Relaxed structures: Pt2Co2SiGe

In Pt2Co2SiGe, one Si atom in 4 was replaced by Al or Ga. All runs used one cell of 24 atoms, in which the atoms and the lattice relaxed.

Pt2Co2SiGe (P4mm), spin-polarized, relaxed in PBEsol:
{"group": "P4mm", "cell": {"a": 3.585, "c": 6.018}, "sites": [["Co", "2c", 0, 0.5, 0.0006], ["Ge", "1a", 0, 0, 0.2468], ["Pt", "1a", 0, 0, 0.6544], ["Pt", "1b", 0.5, 0.5, 0.3815], ["Si", "1b", 0.5, 0.5, 0.7727]]}

Pt2Co2SiGe (P4mm), spin-polarized, relaxed in r2SCAN+rVV10:
{"group": "P4mm", "cell": {"a": 3.579, "c": 6.108}, "sites": [["Co", "2c", 0, 0.5, 0.9981], ["Ge", "1a", 0, 0, 0.2537], ["Pt", "1a", 0, 0, 0.6567], ["Pt", "1b", 0.5, 0.5, 0.3829], ["Si", "1b", 0.5, 0.5, 0.7671]]}

Al substituting for Si in Pt2Co2SiGe (P4mm), 1 in 4, spin-polarized, relaxed in r2SCAN:
{"group": "I4mm", "cell": {"a": 7.188, "c": 12.364}, "sites": [["Al", "2a", 0, 0, 0.3895], ["Co", "8d", 0, 0.2395, 0.2507], ["Co", "8d", 0, 0.2571, 0.7481], ["Ge", "8c", 0.2493, 0.2493, 0.6208], ["Pt", "2a", 0, 0, 0.0541], ["Pt", "2a", 0, 0, 0.5815], ["Pt", "4b", 0, 0.5, 0.0559], ["Pt", "8c", 0.2447, 0.2447, 0.9206], ["Si", "2a", 0, 0, 0.8588], ["Si", "4b", 0, 0.5, 0.3656]]}

Al substituting for Si in Pt2Co2SiGe (P4mm), 1 in 4, spin-polarized, relaxed in PBEsol:
{"group": "I4mm", "cell": {"a": 7.181, "c": 12.081}, "sites": [["Al", "2a", 0, 0, 0.3737], ["Co", "8d", 0, 0.2509, 0.7494], ["Co", "8d", 0, 0.2518, 0.2472], ["Ge", "8c", 0.2496, 0.2496, 0.1251], ["Pt", "2a", 0, 0, 0.0597], ["Pt", "2a", 0, 0, 0.5739], ["Pt", "4b", 0, 0.5, 0.0584], ["Pt", "8c", 0.2477, 0.2477, 0.9216], ["Si", "2a", 0, 0, 0.8631], ["Si", "4b", 0, 0.5, 0.3633]]}

Al substituting for Si in Pt2Co2SiGe (P4mm), 1 in 4, spin-polarized, relaxed in r2SCAN+rVV10:
{"group": "I4mm", "cell": {"a": 7.159, "c": 12.335}, "sites": [["Al", "2a", 0, 0, 0.3893], ["Co", "8d", 0, 0.2395, 0.2507], ["Co", "8d", 0, 0.2573, 0.7478], ["Ge", "8c", 0.2494, 0.2494, 0.6208], ["Pt", "2a", 0, 0, 0.0542], ["Pt", "2a", 0, 0, 0.5811], ["Pt", "4b", 0, 0.5, 0.0562], ["Pt", "8c", 0.2447, 0.2447, 0.9207], ["Si", "2a", 0, 0, 0.8585], ["Si", "4b", 0, 0.5, 0.3656]]}

Ga substituting for Si in Pt2Co2SiGe (P4mm), 1 in 4, spin-polarized, relaxed in r2SCAN:
{"group": "I4mm", "cell": {"a": 7.198, "c": 12.358}, "sites": [["Co", "8d", 0, 0.2397, 0.2507], ["Co", "8d", 0, 0.2567, 0.7476], ["Ga", "2a", 0, 0, 0.3897], ["Ge", "8c", 0.2494, 0.2494, 0.6207], ["Pt", "2a", 0, 0, 0.0551], ["Pt", "2a", 0, 0, 0.5835], ["Pt", "4b", 0, 0.5, 0.0559], ["Pt", "8c", 0.2421, 0.2421, 0.9205], ["Si", "2a", 0, 0, 0.8588], ["Si", "4b", 0, 0.5, 0.3653]]}

Ga substituting for Si in Pt2Co2SiGe (P4mm), 1 in 4, spin-polarized, relaxed in PBEsol:
{"group": "I4mm", "cell": {"a": 7.184, "c": 12.089}, "sites": [["Co", "8d", 0, 0.251, 0.7492], ["Co", "8d", 0, 0.2524, 0.247], ["Ga", "2a", 0, 0, 0.3729], ["Ge", "8c", 0.2497, 0.2497, 0.1249], ["Pt", "2a", 0, 0, 0.0598], ["Pt", "2a", 0, 0, 0.575], ["Pt", "4b", 0, 0.5, 0.0587], ["Pt", "8c", 0.2452, 0.2452, 0.9219], ["Si", "2a", 0, 0, 0.863], ["Si", "4b", 0, 0.5, 0.3635]]}

Ga substituting for Si in Pt2Co2SiGe (P4mm), 1 in 4, spin-polarized, relaxed in r2SCAN+rVV10:
{"group": "I4mm", "cell": {"a": 7.167, "c": 12.332}, "sites": [["Co", "8d", 0, 0.2396, 0.2506], ["Co", "8d", 0, 0.257, 0.7475], ["Ga", "2a", 0, 0, 0.3893], ["Ge", "8c", 0.2495, 0.2495, 0.6207], ["Pt", "2a", 0, 0, 0.0552], ["Pt", "2a", 0, 0, 0.5828], ["Pt", "4b", 0, 0.5, 0.0561], ["Pt", "8c", 0.2423, 0.2423, 0.9207], ["Si", "2a", 0, 0, 0.8587], ["Si", "4b", 0, 0.5, 0.3653]]}
